Relaxed structures: GeSi5

A uniaxial stress strained GeSi5 along [11-20]. Positive strain is tensile. The atoms and the rest of the lattice relaxed, so that the only stress is the imposed one.

GeSi5 (P3m1), relaxed in LDA (GPAW):
{"group": "P3m1", "cell": {"a": 3.831, "c": 19.0}, "sites": [["Ge", "1b", "1/3", "2/3", 0.0197], ["Ge", "1c", "2/3", "1/3", 0.1892], ["Si", "1b", "1/3", "2/3", 0.1456], ["Si", "1b", "1/3", "2/3", 0.3564], ["Si", "1b", "1/3", "2/3", 0.4805], ["Si", "1b", "1/3", "2/3", 0.687], ["Si", "1b", "1/3", "2/3", 0.8109], ["Si", "1c", "2/3", "1/3", 0.3155], ["Si", "1c", "2/3", "1/3", 0.5217], ["Si", "1c", "2/3", "1/3", 0.6457], ["Si", "1c", "2/3", "1/3", 0.8521], ["Si", "1c", "2/3", "1/3", 0.9758]]}

GeSi5 (P3m1), -2.4% uniaxial strain along [11-20], relaxed in r2SCAN (VASP):
{"group": "Cm", "cell": {"a": 6.714, "b": 3.761, "c": 19.173, "beta": 90.0}, "sites": [["Ge", "2a", 0.165, 0.5, 0.98], ["Ge", "2a", 0.3348, 0, 0.8107], ["Si", "2a", 0.1651, 0.5, 0.8547], ["Si", "2a", 0.1652, 0.5, 0.6435], ["Si", "2a", 0.1653, 0.5, 0.5199], ["Si", "2a", 0.1654, 0.5, 0.3127], ["Si", "2a", 0.1654, 0.5, 0.1893], ["Si", "2a", 0.3347, 0, 0.685], ["Si", "2a", 0.3347, 0, 0.0243], ["Si", "2a", 0.3348, 0, 0.478], ["Si", "2a", 0.3348, 0, 0.3546], ["Si", "2a", 0.3349, 0, 0.1474]]}

GeSi5 (P3m1), -2.4% uniaxial strain along [11-20], relaxed in PBEsol (VASP):
{"group": "Cm", "cell": {"a": 6.719, "b": 3.758, "c": 19.136, "beta": 90.0}, "sites": [["Ge", "2a", 0.1643, 0.5, 0.02], ["Ge", "2a", 0.3351, 0, 0.1896], ["Si", "2a", 0.1647, 0.5, 0.1454], ["Si", "2a", 0.1651, 0.5, 0.687], ["Si", "2a", 0.1651, 0.5, 0.4803], ["Si", "2a", 0.1651, 0.5, 0.3567], ["Si", "2a", 0.1652, 0.5, 0.8105], ["Si", "2a", 0.3348, 0, 0.9755], ["Si", "2a", 0.3351, 0, 0.6454], ["Si", "2a", 0.3351, 0, 0.3153], ["Si", "2a", 0.3352, 0, 0.5219], ["Si", "2a", 0.3352, 0, 0.8522]]}

GeSi5 (P3m1), -2.4% uniaxial strain along [11-20], relaxed in LDA (GPAW):
{"group": "Cm", "cell": {"a": 6.686, "b": 3.739, "c": 19.042, "beta": 90.0}, "sites": [["Ge", "2a", 0.1641, 0.5, 0.02], ["Ge", "2a", 0.3353, 0, 0.1898], ["Si", "2a", 0.1647, 0.5, 0.1453], ["Si", "2a", 0.165, 0.5, 0.687], ["Si", "2a", 0.165, 0.5, 0.4804], ["Si", "2a", 0.1651, 0.5, 0.8104], ["Si", "2a", 0.1651, 0.5, 0.3569], ["Si", "2a", 0.3348, 0, 0.9753], ["Si", "2a", 0.3351, 0, 0.6454], ["Si", "2a", 0.3352, 0, 0.522], ["Si", "2a", 0.3352, 0, 0.8521], ["Si", "2a", 0.3352, 0, 0.3155]]}

GeSi5 (P3m1), -1.2% uniaxial strain along [11-20], relaxed in r2SCAN (VASP):
{"group": "Cm", "cell": {"a": 6.694, "b": 3.808, "c": 19.148, "beta": 90.0}, "sites": [["Ge", "2a", 0.1659, 0.5, 0.9802], ["Ge", "2a", 0.3339, 0, 0.8108], ["Si", "2a", 0.1658, 0.5, 0.8545], ["Si", "2a", 0.1659, 0.5, 0.6436], ["Si", "2a", 0.166, 0.5, 0.5198], ["Si", "2a", 0.1661, 0.5, 0.3128], ["Si", "2a", 0.1661, 0.5, 0.1891], ["Si", "2a", 0.334, 0, 0.6848], ["Si", "2a", 0.334, 0, 0.4782], ["Si", "2a", 0.3341, 0, 0.0242], ["Si", "2a", 0.3341, 0, 0.3544], ["Si", "2a", 0.3341, 0, 0.1476]]}

GeSi5 (P3m1), -1.2% uniaxial strain along [11-20], relaxed in PBEsol (VASP):
{"group": "Cm", "cell": {"a": 6.691, "b": 3.805, "c": 19.12, "beta": 90.0}, "sites": [["Ge", "2a", 0.1657, 0.5, 0.0198], ["Ge", "2a", 0.3342, 0, 0.1892], ["Si", "2a", 0.1659, 0.5, 0.1455], ["Si", "2a", 0.1659, 0.5, 0.3564], ["Si", "2a", 0.166, 0.5, 0.4803], ["Si", "2a", 0.166, 0.5, 0.6871], ["Si", "2a", 0.166, 0.5, 0.8108], ["Si", "2a", 0.334, 0, 0.9758], ["Si", "2a", 0.3341, 0, 0.3152], ["Si", "2a", 0.3341, 0, 0.5218], ["Si", "2a", 0.3341, 0, 0.6456], ["Si", "2a", 0.3341, 0, 0.8523]]}

GeSi5 (P3m1), -1.2% uniaxial strain along [11-20], relaxed in LDA (GPAW):
{"group": "Cm", "cell": {"a": 6.656, "b": 3.785, "c": 19.029, "beta": 90.0}, "sites": [["Ge", "2a", 0.1656, 0.5, 0.9802], ["Ge", "2a", 0.3343, 0, 0.8107], ["Si", "2a", 0.1659, 0.5, 0.6435], ["Si", "2a", 0.1659, 0.5, 0.3129], ["Si", "2a", 0.1659, 0.5, 0.5197], ["Si", "2a", 0.1659, 0.5, 0.1892], ["Si", "2a", 0.166, 0.5, 0.8545], ["Si", "2a", 0.3339, 0, 0.0243], ["Si", "2a", 0.3341, 0, 0.6847], ["Si", "2a", 0.3341, 0, 0.3544], ["Si", "2a", 0.3341, 0, 0.4781], ["Si", "2a", 0.3341, 0, 0.1477]]}

GeSi5 (P3m1), +1.2% uniaxial strain along [11-20], relaxed in r2SCAN (VASP):
{"group": "Cm", "cell": {"a": 6.655, "b": 3.9, "c": 19.099, "beta": 90.0}, "sites": [["Ge", "2a", 0.1673, 0.5, 0.1889], ["Ge", "2a", 0.3328, 0, 0.0196], ["Si", "2a", 0.1672, 0.5, 0.3154], ["Si", "2a", 0.1673, 0.5, 0.5216], ["Si", "2a", 0.1674, 0.5, 0.6458], ["Si", "2a", 0.1675, 0.5, 0.8522], ["Si", "2a", 0.1676, 0.5, 0.9761], ["Si", "2a", 0.3325, 0, 0.1458], ["Si", "2a", 0.3326, 0, 0.3562], ["Si", "2a", 0.3326, 0, 0.4805], ["Si", "2a", 0.3327, 0, 0.6869], ["Si", "2a", 0.3328, 0, 0.8111]]}

GeSi5 (P3m1), +1.2% uniaxial strain along [11-20], relaxed in PBEsol (VASP):
{"group": "Cm", "cell": {"a": 6.649, "b": 3.897, "c": 19.064, "beta": 90.0}, "sites": [["Ge", "2a", 0.1675, 0.5, 0.189], ["Ge", "2a", 0.3324, 0, 0.0195], ["Si", "2a", 0.1673, 0.5, 0.9761], ["Si", "2a", 0.1674, 0.5, 0.3155], ["Si", "2a", 0.1674, 0.5, 0.5216], ["Si", "2a", 0.1674, 0.5, 0.6458], ["Si", "2a", 0.1675, 0.5, 0.8521], ["Si", "2a", 0.3326, 0, 0.1458], ["Si", "2a", 0.3326, 0, 0.3562], ["Si", "2a", 0.3326, 0, 0.4806], ["Si", "2a", 0.3326, 0, 0.6868], ["Si", "2a", 0.3327, 0, 0.8111]]}

GeSi5 (P3m1), +1.2% uniaxial strain along [11-20], relaxed in LDA (GPAW):
{"group": "Cm", "cell": {"a": 6.613, "b": 3.877, "c": 18.972, "beta": 90.0}, "sites": [["Ge", "2a", 0.1676, 0.5, 0.811], ["Ge", "2a", 0.3323, 0, 0.9805], ["Si", "2a", 0.1672, 0.5, 0.0241], ["Si", "2a", 0.1674, 0.5, 0.3542], ["Si", "2a", 0.1674, 0.5, 0.148], ["Si", "2a", 0.1674, 0.5, 0.4784], ["Si", "2a", 0.1674, 0.5, 0.6844], ["Si", "2a", 0.3326, 0, 0.3132], ["Si", "2a", 0.3326, 0, 0.189], ["Si", "2a", 0.3326, 0, 0.5194], ["Si", "2a", 0.3326, 0, 0.6438], ["Si", "2a", 0.3327, 0, 0.8543]]}

GeSi5 (P3m1), +2.4% uniaxial strain along [11-20], relaxed in r2SCAN (VASP):
{"group": "Cm", "cell": {"a": 6.636, "b": 3.946, "c": 19.075, "beta": 90.0}, "sites": [["Ge", "2a", 0.1681, 0.5, 0.1888], ["Ge", "2a", 0.3318, 0, 0.0195], ["Si", "2a", 0.1679, 0.5, 0.3156], ["Si", "2a", 0.168, 0.5, 0.5215], ["Si", "2a", 0.1681, 0.5, 0.6459], ["Si", "2a", 0.1681, 0.5, 0.9762], ["Si", "2a", 0.1681, 0.5, 0.8521], ["Si", "2a", 0.3318, 0, 0.1459], ["Si", "2a", 0.3319, 0, 0.3561], ["Si", "2a", 0.332, 0, 0.4806], ["Si", "2a", 0.3321, 0, 0.6868], ["Si", "2a", 0.3321, 0, 0.8112]]}

GeSi5 (P3m1), +2.4% uniaxial strain along [11-20], relaxed in PBEsol (VASP):
{"group": "Cm", "cell": {"a": 6.615, "b": 3.943, "c": 19.03, "beta": 90.0}, "sites": [["Ge", "2a", 0.1686, 0.5, 0.1891], ["Ge", "2a", 0.3309, 0, 0.0194], ["Si", "2a", 0.1682, 0.5, 0.9759], ["Si", "2a", 0.1685, 0.5, 0.3159], ["Si", "2a", 0.1686, 0.5, 0.6459], ["Si", "2a", 0.1686, 0.5, 0.8517], ["Si", "2a", 0.1686, 0.5, 0.5215], ["Si", "2a", 0.3313, 0, 0.1459], ["Si", "2a", 0.3317, 0, 0.6866], ["Si", "2a", 0.3317, 0, 0.3563], ["Si", "2a", 0.3317, 0, 0.4809], ["Si", "2a", 0.3317, 0, 0.811]]}

GeSi5 (P3m1), +2.4% uniaxial strain along [11-20], relaxed in LDA (GPAW):
{"group": "Cm", "cell": {"a": 6.58, "b": 3.923, "c": 18.938, "beta": 90.0}, "sites": [["Ge", "2a", 0.1687, 0.5, 0.1892], ["Ge", "2a", 0.3308, 0, 0.0194], ["Si", "2a", 0.1681, 0.5, 0.9758], ["Si", "2a", 0.1685, 0.5, 0.8517], ["Si", "2a", 0.1686, 0.5, 0.6459], ["Si", "2a", 0.1686, 0.5, 0.316], ["Si", "2a", 0.1686, 0.5, 0.5215], ["Si", "2a", 0.3314, 0, 0.1458], ["Si", "2a", 0.3316, 0, 0.6865], ["Si", "2a", 0.3317, 0, 0.811], ["Si", "2a", 0.3317, 0, 0.4809], ["Si", "2a", 0.3317, 0, 0.3563]]}

GeSi5 (P3m1), +2.4% uniaxial strain along [11-20], other dimensions held, relaxed in r2SCAN (VASP):
{"group": "Cm", "cell": {"a": 6.675, "b": 3.946, "c": 19.123, "beta": 90.0}, "sites": [["Ge", "2a", 0.1676, 0.5, 0.1888], ["Ge", "2a", 0.3322, 0, 0.0194], ["Si", "2a", 0.1676, 0.5, 0.3156], ["Si", "2a", 0.1677, 0.5, 0.5215], ["Si", "2a", 0.1678, 0.5, 0.6459], ["Si", "2a", 0.1679, 0.5, 0.852], ["Si", "2a", 0.1679, 0.5, 0.9762], ["Si", "2a", 0.332, 0, 0.1459], ["Si", "2a", 0.3322, 0, 0.3561], ["Si", "2a", 0.3323, 0, 0.4806], ["Si", "2a", 0.3324, 0, 0.6868], ["Si", "2a", 0.3324, 0, 0.8112]]}

GeSi5 (P3m1), +2.4% uniaxial strain along [11-20], other dimensions held, relaxed in PBEsol (VASP):
{"group": "Cm", "cell": {"a": 6.67, "b": 3.943, "c": 19.092, "beta": 90.0}, "sites": [["Ge", "2a", 0.1681, 0.5, 0.1889], ["Ge", "2a", 0.3317, 0, 0.0194], ["Si", "2a", 0.1676, 0.5, 0.9761], ["Si", "2a", 0.1679, 0.5, 0.8518], ["Si", "2a", 0.1679, 0.5, 0.646], ["Si", "2a", 0.1679, 0.5, 0.3158], ["Si", "2a", 0.1679, 0.5, 0.5215], ["Si", "2a", 0.3321, 0, 0.1459], ["Si", "2a", 0.3322, 0, 0.6866], ["Si", "2a", 0.3322, 0, 0.8111], ["Si", "2a", 0.3322, 0, 0.4808], ["Si", "2a", 0.3322, 0, 0.3562]]}

GeSi5 (P3m1), +2.4% uniaxial strain along [11-20], other dimensions held, relaxed in LDA (GPAW):
{"group": "Cm", "cell": {"a": 6.635, "b": 3.923, "c": 19.0, "beta": 90.0}, "sites": [["Ge", "2a", 0.1681, 0.5, 0.189], ["Ge", "2a", 0.3315, 0, 0.0194], ["Si", "2a", 0.1677, 0.5, 0.9759], ["Si", "2a", 0.168, 0.5, 0.8517], ["Si", "2a", 0.168, 0.5, 0.6459], ["Si", "2a", 0.168, 0.5, 0.3159], ["Si", "2a", 0.1681, 0.5, 0.5215], ["Si", "2a", 0.3319, 0, 0.1459], ["Si", "2a", 0.3321, 0, 0.811], ["Si", "2a", 0.3321, 0, 0.6866], ["Si", "2a", 0.3322, 0, 0.4809], ["Si", "2a", 0.3322, 0, 0.3563]]}
